Crystal record: ZrPdSn (P63/mmc)

ZrPdSn was built from ZrPdSn (F-43m) by relaxing it anew from a structure of space group P63/mmc.

Method
VASP relaxed the cell in r2SCAN, with PBE PAW potentials (Zr_sv, Pd, Sn_d), a 450 eV cutoff, Gaussian smearing of 0.1 eV. That geometry also served for the hybrid HSE06 (VASP). A copy was also relaxed with PBEsol (Quantum ESPRESSO) and the machine-learned potential PET-OMAD-S.

Computing times, on virtual CPUs of a shared Intel Xeon server
Method | k-points | One run
r2SCAN (VASP) | 10×10×7 | not given
r2SCAN (GPAW) | 10×10×7 | 2.7 min on 8 CPUs
PBEsol (Quantum ESPRESSO) | 10×10×7 | not given
r2SCAN+rVV10 (VASP) | 10×10×7 | not given
MS1 (VASP) | 10×10×7 | not given
HSE06 (VASP) | 10×10×6 | not given
PET-OMAD-S | n/a | under 1 s on 1 CPU
One run is the wall time to compute the 6-atom cell from scratch, at fixed geometry with those k-points, plus any analysis of its bands, orbitals and charges, which differs between methods. HSE06 (VASP) takes its exact exchange from every second k-point along each axis.

HSE06 tends to make a metal's bands too wide and its moments too large, so a GGA is often nearer to measurement. The density of states is a broadened average over interpolated bands, and can be 20% or more from the value at the Fermi level itself.

Structure
The crystal is hexagonal (P63/mmc). Its primitive cell in extended XYZ format, in Å:
6
Lattice="4.6782 0 0 -2.3391 4.0514 0 0 0 6.1142" pbc="T T T"
Zr 0 0 0
Zr 0 0 3.057
Pd 0 2.701 1.529
Pd 2.339 1.35 4.586
Sn 0 2.701 4.586
Sn 2.339 1.35 1.529

Stability
At 0 K, PET-OMAD-S finds no imaginary vibration in a supercell of 48 atoms. In r2SCAN another structure, of space group F-43m, lies 168 meV/atom lower.

Properties
Property | r2SCAN | HSE06 | PBEsol | PET-OMAD-S
Formation energy (eV/atom) | −0.705 | n/a | −0.749 | −0.757
Volume per atom (Å³) | 19.31 | n/a | 18.76 | 18.64
Bulk modulus (GPa) | n/a | n/a | n/a | 125
Density of states at E_F (states/eV per atom) | 0.68 | 0.47 | 0.67 | n/a

It has no band gap in r2SCAN, and the states at the Fermi level are mainly Zr d and Pd d. It has none in HSE06 either.